Relaxed structures: AlGa2P3

Biaxial strain was applied to AlGa2P3 in the (001) plane. Positive strain is tensile. The atoms and the rest of the lattice relaxed, so that the only stress is the imposed one.

AlGa2P3 (I-4m2), +1% biaxial strain in the (001) plane, relaxed in PBEsol (VASP):
{"group": "I-4m2", "cell": {"a": 3.893, "c": 16.175}, "sites": [["Al", "2b", 0, 0, 0.5], ["Ga", "4e", 0, 0, 0.1669], ["P", "2d", 0, 0.5, 0.75], ["P", "4f", 0, 0.5, 0.0836]]}

AlGa2P3 (I-4m2), +2% biaxial strain in the (001) plane, relaxed in PBEsol (VASP):
{"group": "I-4m2", "cell": {"a": 3.931, "c": 16.017}, "sites": [["Al", "2b", 0, 0, 0.5], ["Ga", "4e", 0, 0, 0.1669], ["P", "2d", 0, 0.5, 0.75], ["P", "4f", 0, 0.5, 0.0834]]}

AlGa2P3 (I-4m2), +3% biaxial strain in the (001) plane, relaxed in PBEsol (VASP):
{"group": "I-4m2", "cell": {"a": 3.97, "c": 15.857}, "sites": [["Al", "2b", 0, 0, 0.5], ["Ga", "4e", 0, 0, 0.1668], ["P", "2d", 0, 0.5, 0.75], ["P", "4f", 0, 0.5, 0.0833]]}

AlGa2P3 (I-4m2), +3% biaxial strain in the (001) plane, other dimensions held, relaxed in PBEsol (VASP):
{"group": "I-4m2", "cell": {"a": 3.97, "c": 16.33}, "sites": [["Al", "2b", 0, 0, 0.5], ["Ga", "4e", 0, 0, 0.1669], ["P", "2d", 0, 0.5, 0.75], ["P", "4f", 0, 0.5, 0.0834]]}
